Relaxed structures from a DFT study of Mg on Sn's site in SnO2 (P42/mnm)

They can include metastable forms and reference structures, such as a clean host or a free molecule. Learned potentials proposed many of the starting structures, and made any amorphous part.

A periodic cell (MgO96Sn47, charge -1, atomic moments summing to 0.8 μB), relaxed in r2SCAN:
144
Lattice="-9.5187 -9.5187 0 9.5187 -9.5187 0 0 -9.5187 9.6027" pbc="T T T"
O -1.476 -15.704 0
Sn -0.006 -14.278 0
O -3.302 -12.82 0
O 1.449 -12.817 0
O -6.185 -10.995 0
O -1.453 -10.972 0
O 3.299 -10.968 0
Sn -4.759 -9.525 0.001
Sn 0 -9.519 0
Sn 4.759 -9.513 -0.001
O -8.066 -8.065 0
O -3.299 -8.069 0
O 1.453 -8.066 0
O 6.185 -8.043 0
O -6.203 -6.203 0
O -1.449 -6.22 0
O 3.302 -6.217 0
Sn -4.759 -4.76 0
Sn 0.006 -4.76 0
Sn 4.759 -4.759 0
O -3.316 -3.316 0
O 1.476 -3.333 0
O -1.452 -1.453 0
Mg 0 0 0
O -0.934 -18.104 1.602
Sn -2.36 -16.678 1.598
Sn 2.363 -16.675 1.581
O -3.831 -15.207 1.602
O 0.924 -15.19 1.601
O -5.688 -13.35 1.602
O -0.922 -13.343 1.602
O 3.831 -13.35 1.602
Sn -7.159 -11.878 1.599
Sn -2.377 -11.896 1.604
Sn 2.377 -11.896 1.601
Sn 7.156 -11.882 1.58
O -8.585 -10.452 1.602
O -3.823 -10.44 1.602
O 0.923 -10.441 1.606
O 5.672 -10.443 1.601
O -5.672 -8.595 1.601
O -0.923 -8.596 1.606
O 3.824 -8.597 1.602
Sn -2.377 -7.141 1.602
Sn 2.377 -7.142 1.604
O -3.831 -5.688 1.602
O 0.922 -5.695 1.602
O -0.924 -3.847 1.601
Sn 0.001 -19.037 3.142
O -1.46 -20.497 3.201
O -3.324 -17.572 3.208
O 1.46 -17.576 3.201
O -6.215 -15.734 3.204
O -1.466 -15.714 3.207
O 3.303 -15.734 3.186
Sn -4.76 -14.278 3.198
Sn -0.003 -14.275 3.201
Sn 4.759 -14.278 3.199
O -8.053 -12.843 3.208
O -3.304 -12.822 3.204
O 1.452 -12.82 3.202
O 6.215 -12.822 3.186
O -6.194 -10.985 3.208
O -1.455 -10.975 3.208
O 3.301 -10.97 3.202
Sn -4.756 -9.522 3.202
Sn 0 -9.519 3.22
Sn 4.756 -9.516 3.201
O -3.301 -8.067 3.202
O 1.456 -8.063 3.208
O -1.451 -6.218 3.202
Sn 0.003 -4.763 3.201
Sn 2.376 -21.413 4.798
O 0.922 -19.959 4.786
O -5.683 -18.112 4.805
O -0.922 -18.116 4.786
O 3.834 -18.113 4.798
Sn -7.136 -16.655 4.811
Sn -2.375 -16.662 4.798
Sn 2.382 -16.655 4.792
O -8.593 -15.202 4.805
O -3.834 -15.204 4.803
O 0.925 -15.202 4.798
O 5.685 -15.203 4.799
O -5.685 -13.353 4.804
O -0.926 -13.354 4.805
O 3.834 -13.352 4.799
O 8.593 -13.354 4.797
Sn -2.383 -11.901 4.811
Sn 2.375 -11.894 4.804
Sn 7.136 -11.901 4.792
O -3.834 -10.444 4.805
O 0.923 -10.441 4.817
O 5.683 -10.444 4.797
O -0.922 -8.597 4.817
Sn -2.376 -7.144 4.804
Sn -0.003 -23.793 6.401
O 1.451 -22.338 6.4
O -1.456 -20.493 6.394
O 3.301 -20.489 6.4
Sn -4.756 -19.04 6.402
Sn 0 -19.038 6.383
Sn 4.756 -19.035 6.401
O -3.301 -17.586 6.401
O 1.455 -17.581 6.394
O 6.194 -17.571 6.395
O -6.215 -15.734 6.416
O -1.452 -15.737 6.401
O 3.304 -15.734 6.399
O 8.053 -15.713 6.395
Sn -4.759 -14.278 6.404
Sn 0.002 -14.281 6.401
Sn 4.759 -14.279 6.404
O -3.303 -12.822 6.416
O 1.466 -12.842 6.395
O 6.215 -12.822 6.399
O -1.46 -10.98 6.401
O 3.324 -10.984 6.395
O 1.46 -8.059 6.401
Sn -0.001 -9.519 6.46
O 0.924 -24.709 8.001
O -0.922 -22.861 8.001
O 3.831 -22.869 8.001
Sn -2.377 -21.414 7.999
Sn 2.378 -21.415 8.001
O -3.824 -19.959 8.001
O 0.923 -19.96 7.996
O 5.672 -19.961 8.001
O -5.672 -18.113 8.002
O -0.923 -18.115 7.996
O 3.823 -18.116 8
O 8.585 -18.104 8.001
Sn -7.156 -16.674 8.022
Sn -2.377 -16.66 8.001
Sn 2.377 -16.66 7.998
Sn 7.159 -16.678 8.004
O -3.831 -15.207 8
O 0.922 -15.213 8
O 5.688 -15.206 8
O -0.925 -13.366 8.001
O 3.831 -13.349 8
Sn -2.363 -11.881 8.022
Sn 2.36 -11.879 8.005
O 0.934 -10.452 8.001

A periodic cell (MgO96Sn47, charge +1, atomic moments summing to 0.9 μB), relaxed in r2SCAN:
144
Lattice="-9.5187 -9.5187 0 9.5187 -9.5187 0 0 -9.5187 9.6027" pbc="T T T"
O -1.458 -15.739 0.006
Sn 0.005 -14.306 0.009
Sn 4.719 -14.32 0.009
O -1.442 -10.987 0
O 3.298 -10.996 0.001
Sn -4.726 -9.517 0.018
Sn -0.002 -9.517 0.007
Sn 4.747 -9.524 0
O -3.301 -8.055 0.005
O 1.448 -8.058 0.006
O -6.332 -6.358 0.02
O -1.461 -6.203 0.003
O 3.314 -6.207 0.002
Sn 0.001 -4.74 0.004
O 1.436 -3.24 0.034
O -1.496 -1.519 0.01
O -8.052 -8.858 0.672
O -8.369 -10.069 1.488
O -0.996 -18.132 1.604
Sn -2.397 -16.67 1.604
O 0.915 -15.301 1.591
O -3.825 -15.199 1.597
O -5.658 -13.362 1.594
O -0.902 -13.38 1.611
O 3.79 -13.41 1.601
Sn -7.042 -11.885 1.574
Sn -2.357 -11.915 1.604
Sn 2.365 -11.911 1.6
Sn 7.104 -11.917 1.577
O -3.808 -10.457 1.61
O 0.919 -10.453 1.603
O 5.661 -10.452 1.604
O -5.595 -8.568 1.643
O -0.926 -8.597 1.605
O 3.823 -8.597 1.599
Sn -2.368 -7.132 1.608
Sn 2.381 -7.13 1.589
O -3.878 -5.722 1.603
O 0.941 -5.657 1.598
O -0.953 -3.849 1.595
Sn 2.395 -16.727 1.718
O -8.115 -12.704 3.132
O -1.411 -20.506 3.159
Sn -0.079 -18.939 3.212
O -3.338 -17.572 3.217
O -6.205 -15.725 3.18
O -1.461 -15.749 3.215
O 3.31 -15.74 3.25
Sn -4.745 -14.272 3.197
Sn 0.007 -14.317 3.21
Sn 4.76 -14.28 3.213
O 1.452 -12.851 3.199
O -3.292 -12.823 3.205
O 6.211 -12.817 3.198
O -6.194 -10.958 3.193
O -1.445 -10.981 3.205
O 3.298 -10.993 3.198
Sn -4.707 -9.527 3.224
Sn -0.003 -9.522 3.209
Sn 4.742 -9.525 3.2
O -3.272 -8.066 3.215
O 1.449 -8.063 3.176
O -1.45 -6.196 3.201
Sn 0.002 -4.733 3.185
O 1.424 -17.556 3.31
Sn 2.374 -7.143 4.745
O -0.91 -22.857 4.79
Sn -2.361 -21.406 4.79
Sn 2.359 -21.384 4.785
O -3.82 -19.958 4.79
O 0.901 -19.928 4.772
O -0.974 -18.105 4.846
O 3.841 -18.124 4.81
Sn -2.411 -16.645 4.816
O -8.573 -15.174 4.779
O -3.835 -15.177 4.803
O 0.932 -15.205 4.827
O 5.689 -15.194 4.808
O -0.923 -13.368 4.803
O 3.829 -13.351 4.805
O -5.702 -13.331 4.777
Sn -2.36 -11.903 4.808
Sn 2.365 -11.904 4.802
O -3.821 -10.456 4.823
O 0.927 -10.435 4.81
O -0.905 -8.585 4.813
O 3.824 -8.602 4.803
Sn -2.366 -7.13 4.806
Sn 2.398 -16.653 4.863
O -6.185 -15.7 6.309
Sn 0.002 -23.801 6.392
O 1.449 -22.344 6.389
O -1.442 -20.498 6.401
O 3.296 -20.501 6.401
Sn -4.757 -19.054 6.398
Sn 0.001 -19.035 6.413
Sn 4.758 -19.038 6.412
O -3.34 -17.568 6.418
O 1.451 -17.579 6.433
O 6.204 -17.572 6.395
O -1.479 -15.721 6.415
O 3.319 -15.725 6.435
O 8.061 -15.707 6.391
Sn -0.004 -14.28 6.41
Sn 4.765 -14.257 6.408
Sn -4.755 -14.235 6.387
O -3.305 -12.819 6.413
O 1.451 -12.825 6.406
O 6.226 -12.811 6.397
O -1.456 -10.982 6.416
O 3.314 -10.979 6.393
Sn 0.001 -9.513 6.438
O 1.483 -8.043 6.389
Sn -7.038 -16.589 7.873
O 0.929 -24.796 8.014
O -0.898 -22.889 8.005
O 3.768 -22.941 8.008
Sn -2.364 -21.422 7.999
Sn 2.366 -21.421 8.001
O 0.919 -19.968 8.009
O 5.667 -19.973 8.006
O -3.817 -19.943 8.003
O -5.729 -18.132 8.023
O -0.933 -18.115 8.01
O 3.821 -18.119 8.008
O 8.613 -18.054 7.972
Sn -2.382 -16.653 8.01
Sn 2.379 -16.652 8.021
Sn 7.149 -16.666 7.995
O -3.912 -15.249 8.004
O 0.932 -15.186 8.017
O 5.702 -15.193 7.995
O -0.935 -13.365 8.005
O 3.824 -13.338 8.008
Sn -2.39 -11.908 8.022
Sn 2.352 -11.861 8
O 0.915 -10.427 8.005
Mg 9.256 -19.084 9.52
Sn -4.742 -23.797 9.589
O 1.455 -22.374 9.601
O 6.154 -22.386 9.593
O -3.284 -22.347 9.599
O -6.145 -20.51 9.586
O 6.192 -17.577 9.594

A periodic cell (MgO48Sn23, charge +2, net moment 2 μB), relaxed in HSE06:
72
Lattice="9.5187 0 0 0 9.5187 0 0 0 9.6027" pbc="T T T"
O 3.197 3.173 0.016
O 1.451 6.261 0.001
O 1.293 0.647 0.748
O 1.083 8.955 1.502
O 3.871 0.931 1.611
O 8.565 0.944 1.606
Sn 7.085 2.469 1.589
O 0.927 3.765 1.574
O 5.613 3.836 1.599
O 3.816 5.635 1.57
O 8.605 5.653 1.588
Sn 2.468 7.135 1.565
Sn 7.119 7.096 1.563
O 5.676 8.577 1.59
Sn 2.41 2.347 1.704
O 1.41 6.321 3.128
O 8.114 8.085 3.132
O 6.25 1.454 3.171
O 3.313 3.318 3.224
O 8.055 3.323 3.183
Sn 0.011 4.761 3.182
Sn 4.748 4.806 3.205
O 6.23 6.239 3.191
O 3.301 8.075 3.179
Sn 4.797 9.509 3.199
Sn 9.515 0.037 3.255
O 1.427 1.488 3.274
O 3.841 0.909 4.79
O 8.569 0.966 4.785
Sn 2.398 2.388 4.801
Sn 7.113 2.415 4.784
O 0.947 3.867 4.793
O 5.688 3.874 4.767
O 3.828 5.717 4.79
O 8.625 5.71 4.775
Sn 2.361 7.165 4.788
Sn 7.187 7.167 4.78
O 0.917 8.642 4.823
O 5.716 8.601 4.795
O 3.362 3.344 6.32
Sn 4.768 0.002 6.391
Sn 9.449 0.097 6.381
O 1.496 1.463 6.431
O 6.193 1.481 6.381
O 8.04 3.338 6.373
Sn 4.819 4.794 6.366
Sn 9.508 4.765 6.384
O 1.448 6.234 6.402
O 6.243 6.236 6.383
O 3.3 8.061 6.404
O 8.101 8.061 6.418
Sn 2.501 2.493 7.874
O 3.776 0.918 8.02
O 8.619 0.993 7.952
Sn 7.155 2.381 7.977
O 0.943 3.791 8.011
O 5.639 3.789 7.988
O 3.81 5.585 7.992
O 8.615 5.662 7.992
Sn 2.45 7.072 7.984
Sn 7.123 7.117 8.002
O 0.905 8.571 7.999
O 5.672 8.61 7.988
Mg 9.144 9.469 9.501
Sn 4.791 0.011 9.6
O 6.239 1.463 9.601
O 8.065 3.303 9.599
Sn 4.757 4.716 9.586
Sn 0.007 4.761 9.596
O 6.172 6.163 9.577
O 8.01 7.965 9.59
O 3.32 8.063 9.564

A periodic cell (MgO48Sn23, charge +1, net moment 1 μB), relaxed in HSE06:
72
Lattice="9.5187 0 0 0 9.5187 0 0 0 9.6027" pbc="T T T"
O 6.224 1.468 0.001
O 3.178 3.166 0.014
O 1.447 6.257 0.024
O 7.995 7.971 -0.001
O 1.271 0.664 0.812
O 1.098 8.967 1.545
O 3.87 0.937 1.613
O 8.583 0.921 1.583
Sn 7.095 2.457 1.581
O 0.922 3.765 1.577
O 5.618 3.833 1.579
O 3.824 5.624 1.579
O 8.594 5.648 1.589
Sn 2.479 7.127 1.563
Sn 7.118 7.105 1.563
O 5.677 8.587 1.594
Sn 2.402 2.347 1.71
O 1.417 6.309 3.122
O 8.108 8.087 3.135
O 6.262 1.448 3.173
O 3.32 3.314 3.222
O 8.063 3.307 3.182
Sn 0.007 4.763 3.18
Sn 4.774 4.782 3.204
O 6.233 6.235 3.186
O 3.312 8.066 3.174
Sn 4.793 9.513 3.198
Sn 9.501 0.05 3.284
O 1.42 1.5 3.285
O 3.844 0.921 4.784
O 8.589 0.944 4.84
Sn 2.394 2.397 4.802
Sn 7.133 2.397 4.796
O 0.941 3.871 4.783
O 5.694 3.868 4.782
O 3.837 5.707 4.771
O 8.612 5.702 4.768
Sn 2.37 7.153 4.78
Sn 7.178 7.168 4.779
O 0.931 8.626 4.806
O 5.71 8.604 4.784
O 3.357 3.356 6.327
O 1.495 1.501 6.409
O 6.176 1.489 6.381
O 8.035 3.349 6.379
Sn 4.791 4.82 6.382
Sn 9.512 4.769 6.381
O 1.465 6.203 6.372
O 6.232 6.236 6.386
O 3.325 8.046 6.375
O 8.064 8.056 6.391
Sn 4.763 9.513 6.387
Sn 0.008 0.013 6.457
Sn 2.489 2.478 7.871
O 3.787 0.922 8.015
O 8.6 0.985 7.952
Sn 7.16 2.367 7.978
O 0.936 3.79 8.013
O 5.628 3.797 7.991
O 3.766 5.641 7.995
O 8.615 5.66 7.99
Sn 7.139 7.133 7.995
Sn 2.331 7.188 7.977
O 0.928 8.605 7.971
O 5.675 8.617 7.987
Mg 9.248 9.384 9.424
Sn 4.786 0.005 9.598
O 8.066 3.306 9.599
Sn 4.734 4.747 9.565
Sn 0.009 4.766 9.595
O 6.172 6.172 9.572
O 3.335 8.058 9.584

A periodic cell (MgO48Sn23), relaxed in HSE06:
72
Lattice="9.5187 0 0 0 9.5187 0 0 0 9.6027" pbc="T T T"
Sn 4.783 0.006 0.006
O 3.183 3.159 0.009
O 1.445 6.251 0.021
O 1.493 0.645 0.67
O 1.157 8.977 1.497
O 8.505 0.91 1.629
O 3.923 0.951 1.635
Sn 7.144 2.367 1.601
O 0.926 3.765 1.576
O 5.648 3.81 1.583
O 3.821 5.627 1.576
O 8.598 5.65 1.592
Sn 7.133 7.122 1.564
Sn 2.467 7.151 1.559
O 5.684 8.583 1.603
Sn 2.381 2.295 1.683
O 1.419 6.301 3.117
Sn 9.419 0.114 3.207
O 6.203 1.487 3.23
O 3.31 3.297 3.203
O 8.052 3.323 3.207
Sn 0.006 4.753 3.179
Sn 4.771 4.763 3.191
O 6.225 6.226 3.184
O 8.114 8.041 3.159
O 3.326 8.062 3.176
Sn 4.801 9.516 3.21
O 1.419 1.494 3.281
O 3.831 0.908 4.8
O 8.567 0.953 4.848
Sn 2.393 2.389 4.792
Sn 7.12 2.41 4.81
O 0.948 3.87 4.786
O 5.682 3.884 4.797
O 3.818 5.709 4.762
O 8.611 5.69 4.776
Sn 2.345 7.178 4.768
Sn 7.175 7.152 4.781
O 0.901 8.648 4.76
O 5.71 8.596 4.796
O 3.349 3.352 6.326
Sn 0.002 0.009 6.444
O 1.49 1.5 6.407
O 6.166 1.493 6.393
O 8.032 3.356 6.389
Sn -0.001 4.764 6.382
Sn 4.768 4.837 6.384
O 1.458 6.209 6.366
O 6.227 6.24 6.398
O 3.317 8.048 6.372
O 8.06 8.051 6.392
Sn 4.764 9.51 6.394
O 8.599 0.989 7.949
Sn 2.486 2.464 7.873
O 3.784 0.911 8.011
Sn 7.156 2.371 7.987
O 0.939 3.786 8.011
O 5.623 3.81 7.983
O 3.763 5.641 8.003
O 8.625 5.662 7.989
Sn 7.154 7.141 8.009
Sn 2.32 7.194 7.977
O 0.91 8.6 7.962
O 5.68 8.617 7.991
Mg 9.254 9.482 9.518
O 6.196 1.48 9.584
O 8.043 3.324 9.596
Sn 4.752 4.734 9.58
Sn 0.003 4.755 9.6
O 6.18 6.175 9.577
O 3.368 8.028 9.572
O 8.023 7.98 9.6

A periodic cell (MgO48Sn23, charge -1, net moment 1 μB), relaxed in HSE06:
72
Lattice="9.5187 0 0 0 9.5187 0 0 0 9.6027" pbc="T T T"
O 3.837 0.917 1.599
O 8.59 0.929 1.619
Sn 2.369 2.369 1.589
Sn 7.16 2.36 1.601
O 0.918 3.838 1.6
O 5.688 3.832 1.602
O 3.833 5.686 1.602
O 8.602 5.682 1.599
Sn 2.362 7.158 1.6
Sn 7.152 7.151 1.588
O 0.932 8.588 1.618
O 5.683 8.602 1.6
Sn 0.001 0 3.171
Sn 4.76 0 3.201
O 1.465 1.465 3.203
O 6.201 1.467 3.207
O 3.301 3.3 3.194
O 8.053 3.318 3.207
Sn 0.001 4.76 3.201
Sn 4.761 4.759 3.195
O 1.466 6.202 3.207
O 6.219 6.219 3.194
O 3.318 8.053 3.207
O 8.056 8.054 3.203
O 3.836 0.92 4.8
O 8.6 0.919 4.8
Sn 2.383 2.382 4.8
Sn 7.147 2.373 4.8
O 0.921 3.835 4.8
O 5.682 3.838 4.801
O 3.838 5.681 4.799
O 8.6 5.683 4.8
Sn 2.373 7.146 4.8
Sn 7.138 7.137 4.8
O 0.92 8.6 4.8
O 5.685 8.599 4.8
Sn 0.001 0 6.429
Sn 4.76 0 6.399
O 1.465 1.465 6.397
O 6.202 1.466 6.393
O 3.301 3.3 6.405
O 8.055 3.317 6.393
Sn 0.002 4.759 6.399
Sn 4.76 4.76 6.405
O 1.467 6.201 6.393
O 6.219 6.219 6.405
O 3.32 8.052 6.393
O 8.056 8.054 6.397
O 3.838 0.917 7.999
O 8.589 0.93 7.982
Sn 2.369 2.368 8.011
Sn 7.159 2.361 7.999
O 0.919 3.837 8
O 5.688 3.832 7.998
O 3.832 5.687 7.998
O 8.602 5.681 7.999
Sn 2.361 7.159 7.999
Sn 7.152 7.15 8.011
O 0.931 8.589 7.981
O 5.684 8.602 8
Mg 0.001 0 9.601
Sn 4.76 0 9.601
O 1.462 1.462 9.601
O 6.2 1.47 9.601
O 3.31 3.309 9.601
O 8.05 3.319 9.601
Sn 0.001 4.76 9.601
Sn 4.76 4.759 9.601
O 1.471 6.2 9.601
O 6.21 6.21 9.601
O 3.321 8.048 9.601
O 8.058 8.057 9.601

A periodic cell (MgO48Sn23, charge -2), relaxed in HSE06:
72
Lattice="9.5187 0 0 0 9.5187 0 0 0 9.6027" pbc="T T T"
Mg 0.002 0.003 0.001
O 3.841 0.915 1.605
O 8.583 0.934 1.632
Sn 7.174 2.346 1.598
Sn 2.354 2.353 1.577
O 0.918 3.842 1.605
O 5.693 3.828 1.603
O 3.828 5.691 1.603
O 8.603 5.677 1.605
Sn 2.347 7.173 1.598
Sn 7.167 7.166 1.576
O 0.938 8.585 1.632
O 5.679 8.604 1.605
Sn 0.001 0 3.156
Sn 4.76 0 3.2
O 1.468 1.469 3.213
O 6.193 1.473 3.212
O 3.301 3.298 3.189
O 8.048 3.325 3.212
Sn 0.001 4.759 3.2
Sn 4.76 4.759 3.188
O 1.472 6.194 3.212
O 6.22 6.22 3.189
O 3.328 8.046 3.212
O 8.052 8.049 3.213
O 3.836 0.918 4.8
O 8.599 0.919 4.8
Sn 2.387 2.386 4.8
Sn 7.148 2.372 4.8
O 0.92 3.837 4.8
O 5.68 3.841 4.8
O 3.841 5.678 4.8
O 8.601 5.682 4.8
Sn 2.373 7.147 4.8
Sn 7.134 7.133 4.8
O 0.921 8.6 4.8
O 5.684 8.601 4.8
Sn 0.001 0 6.444
Sn 4.76 0 6.4
O 1.468 1.469 6.387
O 6.193 1.473 6.387
O 3.3 3.299 6.411
O 8.048 3.325 6.387
Sn 0.001 4.759 6.4
Sn 4.76 4.759 6.411
O 1.472 6.193 6.387
O 6.22 6.22 6.411
O 3.328 8.046 6.387
O 8.052 8.049 6.387
O 3.841 0.915 7.994
O 8.583 0.935 7.967
Sn 7.173 2.346 8.001
Sn 2.354 2.353 8.023
O 0.917 3.842 7.995
O 5.693 3.828 7.996
O 3.828 5.691 7.996
O 8.603 5.676 7.994
Sn 2.347 7.173 8.001
Sn 7.167 7.166 8.024
O 0.938 8.585 7.967
O 5.68 8.604 7.995
Sn 4.76 0 9.601
O 1.476 1.477 9.601
O 6.19 1.475 9.601
O 3.317 3.314 9.601
O 8.047 3.328 9.601
Sn 0.001 4.759 9.602
Sn 4.76 4.759 9.601
O 1.474 6.191 9.601
O 6.203 6.205 9.601
O 3.331 8.044 9.601
O 8.046 8.041 9.601

A periodic cell (MgO48Sn23, charge -1, net moment 1 μB), relaxed in HSE06:
72
Lattice="9.5187 0 0 0 9.5187 0 0 0 9.6027" pbc="T T T"
O 1.476 1.454 0.015
O 1.462 6.209 0.015
O 8.065 8.037 0.014
O 3.309 8.05 0.015
O 3.837 0.914 1.601
O 8.586 0.924 1.635
Sn 7.169 2.346 1.599
Sn 2.362 2.365 1.573
O 0.924 3.848 1.603
O 5.702 3.815 1.603
O 3.876 5.635 1.598
O 8.598 5.675 1.602
Sn 2.462 7.054 1.586
Sn 7.15 7.153 1.57
O 0.94 8.577 1.602
O 5.671 8.594 1.604
Sn 4.758 0.006 3.195
Sn 9.429 0.086 3.236
O 1.463 1.435 3.194
O 6.201 1.468 3.215
O 3.301 3.288 3.187
O 8.05 3.31 3.214
Sn 4.784 4.732 3.202
Sn 9.509 4.756 3.196
O 1.452 6.226 3.175
O 6.225 6.218 3.187
O 8.082 8.048 3.194
O 3.292 8.06 3.176
O 3.828 0.907 4.794
O 8.567 0.944 4.849
Sn 2.387 2.38 4.799
Sn 7.12 2.396 4.811
O 0.925 3.837 4.787
O 5.669 3.849 4.813
O 3.825 5.687 4.774
O 8.605 5.685 4.793
Sn 7.135 7.128 4.801
Sn 2.354 7.162 4.787
O 0.895 8.621 4.782
O 5.682 8.594 4.786
O 1.462 1.468 6.385
O 6.174 1.478 6.386
O 3.293 3.301 6.41
O 8.039 3.338 6.386
Sn 0.003 4.755 6.396
Sn 4.731 4.785 6.407
O 1.465 6.203 6.377
O 6.211 6.225 6.411
O 3.314 8.047 6.377
O 8.05 8.05 6.386
Sn 4.76 9.511 6.396
Sn 0.002 9.514 6.457
O 8.564 0.949 7.943
O 3.833 0.902 7.994
Sn 2.351 2.343 8.023
Sn 7.159 2.356 7.989
O 0.92 3.84 8
O 5.687 3.829 7.974
O 3.816 5.696 8.01
O 8.61 5.68 7.994
Sn 2.336 7.179 7.994
Sn 7.17 7.162 8.024
O 0.929 8.59 7.976
O 5.677 8.597 7.999
Mg 9.447 0.068 9.535
Sn 4.761 0.004 9.599
O 6.196 1.472 9.599
O 3.321 3.307 9.595
O 8.045 3.316 9.6
Sn 4.791 4.725 9.58
Sn 9.509 4.754 9.598
O 6.204 6.196 9.594

A periodic cell (MgO48Sn23, charge +2, net moment 2 μB), relaxed in DD-RSH-CAM:
72
Lattice="9.5187 0 0 0 9.5187 0 0 0 9.6027" pbc="T T T"
O 6.226 1.474 0.001
O 3.188 3.166 0.01
O 8.061 3.292 0.006
O 1.333 0.651 0.733
O 1.089 8.969 1.519
O 3.885 0.929 1.617
O 8.493 0.915 1.638
Sn 7.042 2.492 1.591
O 0.921 3.759 1.575
O 5.597 3.858 1.596
O 3.821 5.648 1.571
O 8.61 5.653 1.585
Sn 2.465 7.144 1.566
Sn 7.122 7.099 1.563
O 5.682 8.587 1.592
Sn 2.4 2.319 1.691
O 1.42 6.319 3.133
O 8.119 8.085 3.136
O 6.232 1.473 3.177
O 3.301 3.308 3.211
O 8.049 3.318 3.173
Sn 0.011 4.762 3.179
Sn 4.738 4.807 3.206
O 6.233 6.242 3.188
O 3.3 8.071 3.183
Sn 4.794 9.511 3.202
Sn 0.02 0.014 3.275
O 1.419 1.486 3.275
O 3.839 0.908 4.793
O 8.571 0.962 4.777
Sn 2.396 2.391 4.794
Sn 7.114 2.416 4.782
O 0.939 3.867 4.789
O 5.687 3.878 4.764
O 3.833 5.713 4.79
O 8.623 5.705 4.774
Sn 2.369 7.161 4.792
Sn 7.182 7.163 4.781
O 0.919 8.637 4.842
O 5.715 8.605 4.793
O 3.362 3.346 6.313
Sn 4.77 0.002 6.39
Sn 9.438 0.106 6.38
O 1.492 1.476 6.427
O 6.199 1.483 6.379
O 8.041 3.331 6.375
Sn 4.826 4.79 6.362
Sn 9.509 4.766 6.383
O 1.459 6.228 6.403
O 6.247 6.237 6.387
O 3.306 8.052 6.407
O 8.095 8.064 6.413
Sn 2.507 2.497 7.864
O 3.786 0.922 8.01
O 8.611 0.979 7.955
Sn 7.154 2.376 7.98
O 0.945 3.797 8.006
O 5.642 3.797 7.991
O 3.823 5.584 7.987
O 8.621 5.661 7.994
Sn 2.461 7.06 7.983
Sn 7.128 7.126 8.003
O 0.911 8.564 7.981
O 5.67 8.616 7.99
Mg 9.185 9.46 9.506
Sn 4.784 0.011 9.6
Sn 4.753 4.732 9.583
Sn 0.01 4.755 9.596
O 6.179 6.17 9.575
O 1.462 6.257 9.601
O 8.006 7.975 9.593
O 3.324 8.052 9.563

A periodic cell (MgO48Sn23, charge +1, net moment 1 μB), relaxed in DD-RSH-CAM:
72
Lattice="9.5187 0 0 0 9.5187 0 0 0 9.6027" pbc="T T T"
Sn 4.789 0.012 0.003
O 3.189 3.151 0.01
O 1.441 0.627 0.664
O 1.131 8.975 1.49
O 3.902 0.928 1.624
Sn 7.133 2.382 1.605
O 0.926 3.766 1.575
O 5.647 3.813 1.597
O 3.829 5.635 1.565
O 8.617 5.66 1.586
Sn 2.465 7.148 1.562
Sn 7.137 7.119 1.57
O 5.678 8.581 1.597
O 8.483 0.924 1.657
Sn 2.384 2.293 1.683
O 1.425 6.306 3.126
Sn 9.431 0.105 3.189
O 6.185 1.501 3.224
O 3.305 3.298 3.202
O 8.04 3.337 3.203
Sn 0.005 4.754 3.179
Sn 4.753 4.782 3.192
O 6.229 6.23 3.185
O 8.114 8.043 3.162
O 3.313 8.066 3.18
Sn 4.801 9.517 3.208
O 1.427 1.488 3.278
O 3.828 0.896 4.804
O 8.548 0.978 4.796
Sn 2.396 2.386 4.789
Sn 7.101 2.429 4.795
O 0.946 3.869 4.793
O 5.678 3.891 4.782
O 3.821 5.717 4.779
O 8.627 5.698 4.783
Sn 2.342 7.186 4.775
Sn 7.182 7.152 4.78
O 5.71 8.596 4.802
O 0.885 8.666 4.781
O 3.355 3.346 6.314
Sn 4.769 0 6.394
Sn 9.441 0.094 6.365
O 1.491 1.475 6.425
O 6.185 1.49 6.39
O 8.035 3.342 6.384
Sn 4.804 4.81 6.364
Sn 9.511 4.762 6.385
O 1.453 6.237 6.396
O 6.243 6.241 6.394
O 3.293 8.055 6.402
O 8.093 8.057 6.411
O 8.608 0.979 7.942
Sn 2.506 2.488 7.863
O 3.781 0.912 8.009
Sn 7.153 2.379 7.986
O 0.951 3.799 8.005
O 5.636 3.803 7.981
O 3.82 5.585 8.002
O 8.631 5.667 7.992
Sn 2.451 7.064 7.985
Sn 7.139 7.13 8.009
O 0.902 8.573 7.995
O 5.669 8.61 7.989
Mg 9.146 0.034 9.592
O 6.21 1.475 9.582
O 8.049 3.311 9.593
Sn 0.001 4.748 9.6
Sn 4.789 4.707 9.599
O 1.464 6.25 9.6
O 6.191 6.171 9.582
O 3.348 8.034 9.558
O 8.022 7.98 9.587
